Crystal record: SnGe5SeTe5 (Cm)

The starting structure is that of GeTe (Fm-3m), with 1/6 of the Ge replaced by Sn and 1/6 of the Te replaced by Se in one ordered arrangement.

r2SCAN: meta-GGA DFT (VASP), gave the structure
HSE06: hybrid DFT (VASP), at the r2SCAN geometry
PBEsol: plane-wave DFT (GPAW), relaxed for itself

Computing times, on virtual CPUs of a shared Intel Xeon server
Method | k-points | One run
r2SCAN (VASP) | 6×4×6 | not given
r2SCAN (GPAW) | 6×4×6 | 14 min on 8 CPUs
PBEsol (GPAW) | 6×4×6 | 3.1 min on 8 CPUs
mBJ (VASP) | 6×4×6 | not given
TASK (GPAW) | 6×4×6 | 12 min on 8 CPUs
PBEsol0 (VASP) | 3×2×3 | not given
HSE06 (VASP) | 3×2×3 | not given
One run is the wall time to compute the 12-atom cell from scratch, at fixed geometry with those k-points, plus any analysis of its bands, orbitals and charges, which differs between methods.

Spin-orbit coupling is left out of the properties listed below, though the crystal holds Te.

data_SnGe5SeTe5
_symmetry_space_group_name_H-M 'Cm'
_symmetry_Int_Tables_number 8
_cell_length_a 23.299
_cell_length_b 4.196
_cell_length_c 7.27
_cell_angle_alpha 90
_cell_angle_beta 107.84
_cell_angle_gamma 90
loop_
_atom_site_label
_atom_site_fract_x
_atom_site_fract_y
_atom_site_fract_z
Ge1 0.0146 0 0.0307
Ge2 0.3397 0 0.6721
Ge3 0.6739 0 0.342
Ge4 0.8409 0 0.1712
Ge5 0.1763 0 0.8457
Se1 0.0748 0 0.3946
Sn1 0.5095 0 0.4964
Te1 0.9052 0 0.5719
Te2 0.2394 0 0.2404
Te3 0.5787 0 0.9239
Te4 0.4057 0 0.0675
Te5 0.7415 0 0.7437

At 0 K, the machine-learned potential PET-OMat-S finds no imaginary vibration in a supercell of 24 atoms.

Band gap (eV): r2SCAN gives 0.56, HSE06 gives 0.73, PBEsol gives 0.38
Formation energy (eV/atom): r2SCAN gives −0.091, PBEsol gives −0.152
Volume per atom (Å³): r2SCAN gives 28.19, PBEsol gives 26.21

In r2SCAN the gap is indirect; the valence edge is mainly Te p and Ge s. The hybrid PBEsol0 in the program VASP disagrees on the band gap, giving 1.20 eV.